Relaxed structures: YB2C2

In YB2C2, a fraction x of the Y atoms was replaced by La. Every composition used one cell of 10 atoms with 2 of these sites, and the atoms and the lattice relaxed.

LaYB4C4 (P4/m), relaxed in PBE (GPAW):
{"group": "P4/m", "cell": {"a": 5.383, "c": 3.786}, "sites": [["B", "4k", 0.1352, 0.6398, 0.5], ["C", "4k", 0.1593, 0.3366, 0.5], ["La", "1c", 0.5, 0.5, 0], ["Y", "1a", 0, 0, 0]]}

LaYB4C4 (P4/m), relaxed in r2SCAN (VASP):
{"group": "P4/m", "cell": {"a": 5.372, "c": 3.795}, "sites": [["B", "4k", 0.1348, 0.6397, 0.5], ["C", "4k", 0.1595, 0.3364, 0.5], ["La", "1c", 0.5, 0.5, 0], ["Y", "1a", 0, 0, 0]]}
